Relaxed structures: LiAlBr4

Films of LiAlBr4 with (100) faces were cut to different thicknesses. Each has the bulk's composition, and bare surfaces. Indices refer to the conventional cell of the ordered crystal (Cmmm). The in-plane lattice was held at the bulk's, and all atoms relaxed.

LiAlBr4 (Cmmm), relaxed in PBEsol (GPAW):
{"group": "Cmmm", "cell": {"a": 8.41, "b": 9.593, "c": 3.74}, "sites": [["Al", "2a", 0, 0, 0], ["Br", "4g", 0.2068, 0.5, 0], ["Br", "4j", 0, 0.1798, 0.5], ["Li", "2c", 0, 0.5, 0.5]]}

The (100) surface of LiAlBr4 (Cmmm), 4.2 Å film, relaxed in PBEsol (GPAW):
6
Lattice="9.5961 0 0 0 3.7397 0 0 0 16.4584" pbc="T T F"
Br 0 0 6.454
Al 4.798 0 8.229
Li 0 1.87 8.229
Br 3.125 1.87 8.229
Br 6.471 1.87 8.229
Br 0 0 10.004

The (100) surface of LiAlBr4 (Cmmm), 8.4 Å film, relaxed in PBEsol (GPAW):
12
Lattice="9.5961 0 0 0 3.7397 0 0 0 20.6514" pbc="T T F"
Br 0 0 7.014
Br 3.151 1.87 7.205
Br 6.445 1.87 7.205
Al 4.798 0 7.75
Li 0 1.87 8.477
Br 4.798 0 10.072
Br 0 0 10.58
Li 4.798 1.87 12.174
Al 0 0 12.902
Br 1.647 1.87 13.447
Br 7.95 1.87 13.447
Br 4.798 0 13.637

The (100) surface of LiAlBr4 (Cmmm), 12.6 Å film, relaxed in PBEsol (GPAW):
18
Lattice="9.5961 0 0 0 3.7397 0 0 0 24.8443" pbc="T T F"
Br 0 0 6.579
Br 3.152 1.87 7.687
Br 6.444 1.87 7.687
Li 0 1.87 8.094
Al 4.798 0 8.211
Br 0 0 10.025
Br 4.798 0 10.569
Al 0 0 12.422
Br 1.798 1.87 12.422
Li 4.798 1.87 12.422
Br 7.798 1.87 12.422
Br 4.798 0 14.275
Br 0 0 14.82
Al 4.798 0 16.634
Li 0 1.87 16.75
Br 3.152 1.87 17.157
Br 6.444 1.87 17.157
Br 0 0 18.265

The (100) surface of LiAlBr4 (Cmmm), 16.8 Å film, relaxed in PBEsol (GPAW):
24
Lattice="9.5961 0 0 0 3.7397 0 0 0 29.0373" pbc="T T F"
Br 0 0 6.641
Br 3.152 1.87 7.557
Br 6.444 1.87 7.557
Al 4.798 0 8.089
Li 0 1.87 8.151
Br 0 0 10.112
Br 4.798 0 10.436
Li 4.798 1.87 12.368
Al 0 0 12.498
Br 1.738 1.87 12.609
Br 7.858 1.87 12.609
Br 4.798 0 14.006
Br 0 0 15.031
Br 3.06 1.87 16.428
Br 6.536 1.87 16.428
Al 4.798 0 16.539
Li 0 1.87 16.669
Br 0 0 18.601
Br 4.798 0 18.925
Al 0 0 20.948
Li 4.798 1.87 20.886
Br 1.646 1.87 21.48
Br 7.95 1.87 21.48
Br 4.798 0 22.396
